Relaxed structures: CaHgOS

In strained CaHgOS, one Ca atom in 8 was replaced by Sc, Y or In. All runs used one cell of 32 atoms, in which the atoms and the lattice normal to the strained plane relaxed.

CaHgOS (P63mc), under +1.6% of biaxial strain in the (0001) plane (on the ordered crystal's own axes), relaxed in WC (SIESTA):
{"group": "P6_3mc", "cell": {"a": 3.895, "c": 12.021}, "sites": [["Ca", "2b", "1/3", "2/3", 0.7307], ["Hg", "2a", 0, 0, 0.0021], ["O", "2a", 0, 0, 0.1825], ["S", "2b", "1/3", "2/3", 0.397]]}

Sc substituting for Ca in CaHgOS (P63mc), under +1.6% of biaxial strain in the (0001) plane (on the ordered crystal's own axes), 1 in 8, relaxed in PBEsol (our DFT code):
{"group": "P3m1", "cell": {"a": 7.79, "c": 11.967}, "sites": [["Ca", "1c", "2/3", "1/3", 0.2346], ["Ca", "3d", 0.009, 0.5045, 0.7328], ["Ca", "3d", 0.1667, 0.3334, 0.229], ["Hg", "1b", "1/3", "2/3", 0.4997], ["Hg", "1b", "1/3", "2/3", 0.9986], ["Hg", "3d", 0.323, 0.1615, 0.502], ["Hg", "3d", 0.343, 0.1715, 0.0007], ["O", "1b", "1/3", "2/3", 0.1807], ["O", "1b", "1/3", "2/3", 0.6834], ["O", "3d", 0.2883, 0.1442, 0.6865], ["O", "3d", 0.3366, 0.1683, 0.1809], ["S", "1a", 0, 0, 0.3891], ["S", "1c", "2/3", "1/3", 0.883], ["S", "3d", 0.1631, 0.3263, 0.8953], ["S", "3d", 0.5017, 0.0035, 0.404], ["Sc", "1a", 0, 0, 0.7356]]}

Sc substituting for Ca in CaHgOS (P63mc), under +1.6% of biaxial strain in the (0001) plane (on the ordered crystal's own axes), 1 in 8, relaxed in WC (SIESTA):
{"group": "P3m1", "cell": {"a": 7.79, "c": 11.984}, "sites": [["Ca", "1c", "2/3", "1/3", 0.2347], ["Ca", "3d", 0.0083, 0.5041, 0.7306], ["Ca", "3d", 0.167, 0.334, 0.2276], ["Hg", "1b", "1/3", "2/3", 0.5007], ["Hg", "1b", "1/3", "2/3", 0.9986], ["Hg", "3d", 0.3187, 0.1593, 0.5031], ["Hg", "3d", 0.3455, 0.1727, 0.0015], ["O", "1b", "1/3", "2/3", 0.1814], ["O", "1b", "1/3", "2/3", 0.6848], ["O", "3d", 0.2896, 0.1448, 0.6885], ["O", "3d", 0.337, 0.1685, 0.1824], ["S", "1a", 0, 0, 0.3849], ["S", "1c", "2/3", "1/3", 0.8799], ["S", "3d", 0.1629, 0.3259, 0.8944], ["S", "3d", 0.5022, 0.0045, 0.404], ["Sc", "1a", 0, 0, 0.7371]]}

Y substituting for Ca in CaHgOS (P63mc), under +1.6% of biaxial strain in the (0001) plane (on the ordered crystal's own axes), 1 in 8, relaxed in PBEsol (our DFT code):
{"group": "P3m1", "cell": {"a": 7.79, "c": 12.038}, "sites": [["Ca", "1c", "2/3", "1/3", 0.2335], ["Ca", "3d", 0.0045, 0.5022, 0.7321], ["Ca", "3d", 0.1666, 0.3332, 0.2304], ["Hg", "1b", "1/3", "2/3", 0.0009], ["Hg", "1b", "1/3", "2/3", 0.5022], ["Hg", "3d", 0.3296, 0.1648, 0.4994], ["Hg", "3d", 0.3404, 0.1702, 0.0021], ["O", "1b", "1/3", "2/3", 0.1808], ["O", "1b", "1/3", "2/3", 0.6835], ["O", "3d", 0.3125, 0.1563, 0.684], ["O", "3d", 0.3347, 0.1674, 0.1814], ["S", "1a", 0, 0, 0.3938], ["S", "1c", "2/3", "1/3", 0.8899], ["S", "3d", 0.1649, 0.3297, 0.8956], ["S", "3d", 0.5, 0.0001, 0.4007], ["Y", "1a", 0, 0, 0.7368]]}

Y substituting for Ca in CaHgOS (P63mc), under +1.6% of biaxial strain in the (0001) plane (on the ordered crystal's own axes), 1 in 8, relaxed in WC (SIESTA):
{"group": "P3m1", "cell": {"a": 7.79, "c": 12.065}, "sites": [["Ca", "1c", "2/3", "1/3", 0.2335], ["Ca", "3d", 0.0042, 0.5021, 0.731], ["Ca", "3d", 0.1668, 0.3335, 0.2291], ["Hg", "1b", "1/3", "2/3", 0.0013], ["Hg", "1b", "1/3", "2/3", 0.5037], ["Hg", "3d", 0.3275, 0.1638, 0.5001], ["Hg", "3d", 0.3415, 0.1708, 0.0032], ["O", "1b", "1/3", "2/3", 0.1817], ["O", "1b", "1/3", "2/3", 0.6854], ["O", "3d", 0.3139, 0.157, 0.6852], ["O", "3d", 0.3351, 0.1676, 0.1829], ["S", "1a", 0, 0, 0.3906], ["S", "1c", "2/3", "1/3", 0.8878], ["S", "3d", 0.1644, 0.3289, 0.8947], ["S", "3d", 0.5, 0.0001, 0.3999], ["Y", "1a", 0, 0, 0.7363]]}

In substituting for Ca in CaHgOS (P63mc), under +1.6% of biaxial strain in the (0001) plane (on the ordered crystal's own axes), 1 in 8, relaxed in PBEsol (our DFT code):
{"group": "P3m1", "cell": {"a": 7.79, "c": 12.02}, "sites": [["Ca", "1c", "2/3", "1/3", 0.2338], ["Ca", "3d", 0.0064, 0.5032, 0.7323], ["Ca", "3d", 0.1672, 0.3345, 0.2308], ["Hg", "1b", "1/3", "2/3", 0.0001], ["Hg", "1b", "1/3", "2/3", 0.4998], ["Hg", "3d", 0.3259, 0.163, 0.5011], ["Hg", "3d", 0.339, 0.1695, 0.0018], ["In", "1a", 0, 0, 0.7417], ["O", "1b", "1/3", "2/3", 0.1835], ["O", "1b", "1/3", "2/3", 0.6814], ["O", "3d", 0.3114, 0.1557, 0.6833], ["O", "3d", 0.3354, 0.1677, 0.1806], ["S", "1a", 0, 0, 0.3917], ["S", "1c", "2/3", "1/3", 0.8907], ["S", "3d", 0.1621, 0.3242, 0.8943], ["S", "3d", 0.5009, 0.0018, 0.4011]]}

In substituting for Ca in CaHgOS (P63mc), under +1.6% of biaxial strain in the (0001) plane (on the ordered crystal's own axes), 1 in 8, relaxed in WC (SIESTA):
{"group": "P3m1", "cell": {"a": 7.79, "c": 12.058}, "sites": [["Ca", "1c", "2/3", "1/3", 0.2337], ["Ca", "3d", 0.0049, 0.5025, 0.7315], ["Ca", "3d", 0.1673, 0.3345, 0.2295], ["Hg", "1b", "1/3", "2/3", 0.0015], ["Hg", "1b", "1/3", "2/3", 0.5021], ["Hg", "3d", 0.3252, 0.1626, 0.501], ["Hg", "3d", 0.3393, 0.1696, 0.0029], ["In", "1a", 0, 0, 0.7363], ["O", "1b", "1/3", "2/3", 0.184], ["O", "1b", "1/3", "2/3", 0.6833], ["O", "3d", 0.3204, 0.1602, 0.6835], ["O", "3d", 0.3356, 0.1678, 0.1822], ["S", "1a", 0, 0, 0.3892], ["S", "1c", "2/3", "1/3", 0.8906], ["S", "3d", 0.1635, 0.327, 0.8956], ["S", "3d", 0.5004, 0.0007, 0.3996]]}
